Relaxed structures: ZnIn4Ga5

In ZnIn4Ga5, one Ga atom in 15 (site 2 of 5) was replaced by Ge or Tl. All runs used one cell of 30 atoms, in which the atoms and the lattice relaxed.

ZnIn4Ga5 (P1), relaxed in PBEsol:
30
Lattice="-0.3934 5.7918 6.2201 0.1324 -6.094 6.0127 8.81 -5.4224 0.1394" pbc="T T T"
In 1.298 -2.108 1.521
Ga 7.104 -4.705 2.15
In 4.18 -4.189 2.293
In 7.188 -7.022 3.912
In 4.076 -1.252 3.934
Ga 4.321 -6.503 4.052
Ga 1.209 -0.733 4.075
In 1.261 -3.677 4.542
In 6.959 -3.33 4.704
Ga 7.237 -9.534 5.257
Ga 4.125 -3.765 5.28
Ga 1.014 2.004 5.302
Zn 8.869 -11.44 6.136
Ga 2.656 -5.863 6.077
Zn 5.757 -5.671 6.159
Ga 8.354 -5.516 6.239
Zn 2.645 0.098 6.182
Ga 5.242 0.253 6.262
Ga 4.308 -7.766 6.967
Ga 1.196 -1.997 6.99
Ga 6.895 -1.65 7.152
In 7.128 -7.855 7.695
In 4.016 -2.086 7.718
Ga 4.124 -5.03 8.185
Ga 1.012 0.739 8.208
In 1.2 -4.513 8.329
In 6.898 -4.167 8.491
In 1.097 -1.577 9.97
Ga 7.04 -6.48 10.25
In 3.98 -3.655 10.739

Ge substituting for Ga (site 2 of 5) in ZnIn4Ga5 (P1), 1 in 15, relaxed in PBEsol:
30
Lattice="-0.4571 5.9548 6.1247 0.1898 -6.2093 5.8685 8.8485 -5.641 0.1045" pbc="T T T"
In 1.298 -2.158 1.485
Ga 7.109 -4.855 2.095
In 4.239 -4.29 2.204
In 7.222 -7.261 3.781
In 4.054 -1.265 3.797
Ga 4.367 -6.676 3.914
Ga 1.178 -0.8 4.011
In 1.316 -3.777 4.445
In 7.002 -3.485 4.61
Ga 7.353 -9.795 5.176
Ga 4.174 -3.853 5.151
Ga 1.003 2.066 5.272
Ga 2.704 -6.005 5.92
Zn 8.963 -11.769 5.99
Zn 5.794 -5.834 6.015
Ga 8.384 -5.708 6.111
Zn 2.636 0.088 6.052
Ga 5.229 0.219 6.122
Ga 4.358 -7.968 6.72
Ga 1.185 -2.053 6.776
Ga 6.878 -1.755 6.943
In 7.159 -8.074 7.516
In 4.003 -2.144 7.541
Ge 4.161 -5.073 7.973
Ga 1.033 0.811 8.058
In 1.237 -4.592 8.188
In 6.966 -4.295 8.352
In 1.088 -1.607 9.736
Ga 7.09 -6.72 10.038
In 4.026 -3.732 10.528

Ge substituting for Ga (site 2 of 5) in ZnIn4Ga5 (P1), 1 in 15, relaxed in r2SCAN (doubtful):
30
Lattice="-0.4658 5.9515 6.1308 0.1782 -6.1915 5.8591 9.0355 -5.6187 0.0873" pbc="T T T"
In 1.343 -2.089 1.44
Ga 7.281 -4.7 1.972
In 4.329 -4.391 2.179
In 7.336 -7.17 3.761
In 4.121 -1.17 3.776
Ga 4.448 -6.833 3.982
Ga 1.178 -0.919 4.096
Ga 7.065 -0.604 4.24
In 1.344 -3.808 4.48
In 7.118 -3.503 4.628
Ga 4.256 -3.87 5.008
Ga 7.509 -9.82 5.078
Ga 1.009 2.012 5.186
Ga 2.828 -5.964 5.936
Zn 9.2 -11.723 5.957
Zn 5.864 -5.805 6.016
Zn 2.689 0.075 6.048
Ga 8.52 -5.672 6.084
Ga 5.353 0.208 6.108
Ga 4.431 -7.947 6.789
Ga 1.17 -1.972 6.86
Ga 7.042 -1.67 7.003
In 7.271 -7.99 7.454
In 4.075 -2.09 7.469
Ge 4.234 -4.892 7.944
Ga 1.016 0.966 7.951
In 1.267 -4.611 8.172
In 7.091 -4.31 8.329
In 1.109 -1.517 9.746
In 4.084 -3.772 10.616

Ge substituting for Ga (site 2 of 5) in ZnIn4Ga5 (P1), 1 in 15, relaxed in HSE06:
30
Lattice="-0.4603 6.0471 6.1874 0.1899 -6.3033 5.9263 8.9734 -5.7232 0.1051" pbc="T T T"
In 1.328 -2.166 1.515
Ga 7.214 -4.919 2.109
In 4.296 -4.364 2.194
In 7.306 -7.377 3.823
In 4.104 -1.22 3.803
Ga 4.426 -6.79 3.946
Ga 1.166 -0.852 4.085
In 1.342 -3.857 4.486
In 7.091 -3.551 4.656
Ga 4.229 -3.902 5.136
Ga 7.464 -9.939 5.24
Ga 0.995 2.092 5.334
Ga 2.797 -6.089 5.999
Zn 9.122 -11.937 6.055
Zn 5.856 -5.916 6.098
Zn 2.676 0.076 6.113
Ga 8.493 -5.787 6.185
Ga 5.332 0.216 6.178
Ga 4.416 -8.113 6.773
Ga 1.175 -2.087 6.845
Ga 6.992 -1.777 7.008
In 7.242 -8.185 7.603
In 4.057 -2.169 7.595
Ge 4.209 -5.069 8.047
Ga 1.035 0.853 8.122
In 1.265 -4.663 8.286
In 7.049 -4.354 8.452
In 1.121 -1.629 9.84
Ga 7.208 -6.85 10.16
In 4.076 -3.811 10.636

Ge substituting for Ga (site 2 of 5) in ZnIn4Ga5 (P1), 1 in 15, relaxed in HISS (doubtful):
30
Lattice="-0.4642 5.9999 6.1579 0.1839 -6.2529 5.8964 8.9215 -5.6789 0.0956" pbc="T T T"
In 1.347 -2.129 1.505
Ga 7.194 -4.865 2.071
In 4.271 -4.382 2.137
In 7.232 -7.313 3.793
In 4.065 -1.156 3.76
Ga 4.395 -6.78 3.924
Ga 1.118 -0.886 4.084
In 1.345 -3.84 4.473
In 7.026 -3.533 4.628
Ga 4.199 -3.893 4.997
Ga 7.439 -9.861 5.214
Ga 0.961 2.078 5.299
Zn 0.188 -6.157 5.921
Ga 2.838 -6.038 5.998
Zn 5.774 -5.869 6.084
Ga 8.408 -5.728 6.142
Zn 2.632 0.05 6.076
Ga 5.318 0.189 6.137
Ga 4.391 -8.082 6.76
Ga 1.117 -2.062 6.828
Ga 6.98 -1.756 6.977
In 4.02 -2.137 7.506
In 7.171 -8.1 7.56
Ge 4.175 -4.923 8.024
Ga 0.995 0.881 8.059
In 1.259 -4.622 8.256
In 6.994 -4.322 8.421
In 1.131 -1.597 9.795
Ga 7.188 -6.822 10.123
In 4.039 -3.814 10.639

Tl substituting for Ga (site 2 of 5) in ZnIn4Ga5 (P1), 1 in 15, relaxed in PBEsol:
30
Lattice="-0.4804 5.7866 6.2765 0.1663 -6.1327 6.1065 8.9195 -5.5253 0.1188" pbc="T T T"
Ga 4.171 -1.516 1.312
Ga 7.12 -4.881 2.123
In 4.296 -4.201 2.312
In 7.249 -7.157 3.894
Ga 4.371 -6.497 4.049
Ga 1.184 -0.767 4.019
In 4.022 -1.525 4.151
In 1.339 -3.743 4.584
In 7.029 -3.467 4.71
Ga 7.426 -9.653 5.241
Ga 0.981 1.939 5.201
Ga 4.217 -3.965 5.496
Ga 2.649 -6.019 6.133
Zn 2.618 0.11 6.136
Zn 5.891 -5.855 6.218
Ga 8.492 -5.681 6.242
Ga 5.251 0.249 6.176
Zn 8.306 0.259 6.312
Ga 1.21 -2.053 7.017
Ga 6.825 -1.785 7.138
In 7.244 -8.032 7.725
In 3.988 -1.95 7.742
In 0.77 3.574 7.747
In 1.065 -4.59 8.326
Ga 1.123 0.63 8.284
In 7.228 -4.263 8.532
Tl 4.192 -4.91 8.65
In 1.021 -1.651 10.043
Ga 7.038 -6.633 10.265
In 3.984 -3.439 11.366

Tl substituting for Ga (site 2 of 5) in ZnIn4Ga5 (P1), 1 in 15, relaxed in r2SCAN (doubtful):
30
Lattice="-0.457 5.7477 6.3063 0.1623 -6.1322 6.1734 9.0453 -5.4806 0.1553" pbc="T T T"
Ga 4.245 -1.514 1.322
Ga 7.198 -4.733 2.167
In 4.345 -4.246 2.324
In 7.372 -7.05 4.023
Ga 4.448 -6.59 4.08
Ga 1.231 -0.846 4.078
In 4.095 -1.507 4.167
In 1.32 -3.71 4.804
In 7.16 -3.404 4.926
Ga 1.055 1.853 5.065
Ga 4.285 -4.049 5.353
Ga 2.715 -6.014 6.198
Zn 2.645 0.081 6.209
Ga 5.373 0.21 6.233
Zn 5.989 -5.821 6.281
Ga 8.684 -5.633 6.332
Zn 8.421 0.271 6.371
Ga 1.208 -1.965 7.32
Ga 6.948 -1.67 7.425
In 4.063 -2.001 7.675
In 7.336 -7.979 7.77
In 0.82 3.563 7.757
In 1.076 -4.66 8.354
Ga 1.141 0.718 8.382
In 7.342 -4.282 8.588
Tl 4.264 -4.878 8.681
In 1.051 -1.608 10.206
Ga 7.152 -6.679 10.39
Ga 7.016 -3.929 11.503
In 4.043 -3.517 11.501

Tl substituting for Ga (site 2 of 5) in ZnIn4Ga5 (P1), 1 in 15, relaxed in HSE06:
30
Lattice="-0.526 5.8432 6.3828 0.173 -6.2002 6.2161 9.0725 -5.6134 0.0991" pbc="T T T"
Ga 4.257 -1.517 1.398
Ga 7.21 -4.977 2.134
In 4.368 -4.242 2.314
In 7.377 -7.252 3.972
Ga 4.466 -6.553 4.072
Ga 1.175 -0.799 4.082
In 4.028 -1.58 4.24
In 1.353 -3.802 4.704
In 7.144 -3.517 4.775
Ga 0.997 1.912 5.136
Ga 4.293 -4.044 5.561
Ga 2.743 -6.13 6.238
Zn 2.625 0.128 6.245
Ga 5.31 0.223 6.239
Zn 6 -5.939 6.331
Ga 8.662 -5.74 6.346
Zn 8.414 0.189 6.385
Ga 1.203 -2.064 7.174
Ga 6.87 -1.827 7.279
In 7.376 -8.157 7.844
In 4.011 -1.986 7.853
In 0.745 3.571 7.857
In 1.064 -4.674 8.396
Ga 1.124 0.617 8.472
In 7.356 -4.321 8.653
Tl 4.254 -4.956 8.836
In 1.003 -1.674 10.237
Ga 7.108 -6.72 10.404
In 4.018 -3.432 11.617
Ga 7.017 -3.959 11.671

Tl substituting for Ga (site 2 of 5) in ZnIn4Ga5 (P1), 1 in 15, relaxed in HISS (doubtful):
30
Lattice="-0.4668 5.752 6.3488 0.1587 -6.1189 6.1977 9.024 -5.4818 0.1378" pbc="T T T"
Ga 4.276 -1.501 1.369
Ga 7.153 -4.823 2.159
In 4.324 -4.184 2.301
In 7.405 -7.074 4.039
Ga 4.501 -6.478 4.04
Ga 1.208 -0.813 4.082
In 4.032 -1.527 4.211
In 1.315 -3.736 4.786
In 7.141 -3.374 4.856
Ga 1.032 1.849 5.011
Ga 4.28 -4.019 5.44
Ga 2.745 -6.064 6.207
Ga 5.301 0.226 6.23
Zn 6.009 -5.806 6.323
Zn 2.61 0.131 6.251
Ga 8.673 -5.572 6.395
Zn 8.404 0.204 6.373
Ga 1.194 -2 7.272
Ga 6.856 -1.707 7.401
In 4.003 -1.99 7.762
In 0.796 3.521 7.815
In 7.349 -7.988 7.852
In 1.062 -4.665 8.327
Ga 1.154 0.653 8.499
Tl 4.268 -4.89 8.749
In 7.346 -4.208 8.671
In 1.037 -1.637 10.235
Ga 7.079 -6.576 10.383
In 3.979 -3.408 11.535
Ga 6.974 -3.879 11.673
